Relaxed structures: Pb4MgSe2Te3

In Pb4MgSe2Te3, every Pb atom was replaced by Sn or Eu. Each began in the structure of Pb4MgSe2Te3, and the atoms and the lattice relaxed within its symmetry.

Pb4MgSe2Te3 (R3m), relaxed in PBEsol:
{"group": "R3m", "cell": {"a": 4.375, "c": 53.881}, "sites": [["Mg", "3a", 0, 0, 0.1021], ["Pb", "3a", 0, 0, 0.305], ["Pb", "3a", 0, 0, 0.4936], ["Pb", "3a", 0, 0, 0.7018], ["Pb", "3a", 0, 0, 0.8993], ["Se", "3a", 0, 0, 0.0028], ["Se", "3a", 0, 0, 0.7932], ["Te", "3a", 0, 0, 0.1959], ["Te", "3a", 0, 0, 0.4049], ["Te", "3a", 0, 0, 0.6015]]}

Sn4MgSe2Te3 (R3m), relaxed in r2SCAN:
{"group": "R3m", "cell": {"a": 4.338, "c": 54.412}, "sites": [["Mg", "3a", 0, 0, 0.1053], ["Se", "3a", 0, 0, 0.7915], ["Se", "3a", 0, 0, 0.9999], ["Sn", "3a", 0, 0, 0.3061], ["Sn", "3a", 0, 0, 0.4967], ["Sn", "3a", 0, 0, 0.702], ["Sn", "3a", 0, 0, 0.9016], ["Te", "3a", 0, 0, 0.1954], ["Te", "3a", 0, 0, 0.4011], ["Te", "3a", 0, 0, 0.6002]]}

Eu4MgSe2Te3 (R3m), spin-polarized, relaxed in r2SCAN:
{"group": "R3m", "cell": {"a": 4.426, "c": 54.462}, "sites": [["Eu", "3a", 0, 0, 0.1011], ["Eu", "3a", 0, 0, 0.2987], ["Eu", "3a", 0, 0, 0.5071], ["Eu", "3a", 0, 0, 0.6954], ["Mg", "3a", 0, 0, 0.899], ["Se", "3a", 0, 0, 0.2053], ["Se", "3a", 0, 0, 0.9968], ["Te", "3a", 0, 0, 0.3983], ["Te", "3a", 0, 0, 0.5945], ["Te", "3a", 0, 0, 0.8038]]}

Sn4MgSe2Te3 (R3m), held on the lattice of Pb4MgSe2Te3, relaxed in PBEsol:
{"group": "R3m", "cell": {"a": 4.375, "c": 53.881}, "sites": [["Mg", "3a", 0, 0, 0.1042], ["Se", "3a", 0, 0, 0.0007], ["Se", "3a", 0, 0, 0.7928], ["Sn", "3a", 0, 0, 0.3057], ["Sn", "3a", 0, 0, 0.496], ["Sn", "3a", 0, 0, 0.7014], ["Sn", "3a", 0, 0, 0.901], ["Te", "3a", 0, 0, 0.1958], ["Te", "3a", 0, 0, 0.4017], ["Te", "3a", 0, 0, 0.6007]]}

Sn4MgSe2Te3 (R3m), held on the lattice of Pb4MgSe2Te3, relaxed in r2SCAN:
{"group": "R3m", "cell": {"a": 4.42, "c": 54.789}, "sites": [["Mg", "3a", 0, 0, 0.8932], ["Se", "3a", 0, 0, 0.0011], ["Se", "3a", 0, 0, 0.2094], ["Sn", "3a", 0, 0, 0.0976], ["Sn", "3a", 0, 0, 0.2976], ["Sn", "3a", 0, 0, 0.5023], ["Sn", "3a", 0, 0, 0.6934], ["Te", "3a", 0, 0, 0.4004], ["Te", "3a", 0, 0, 0.6], ["Te", "3a", 0, 0, 0.805]]}
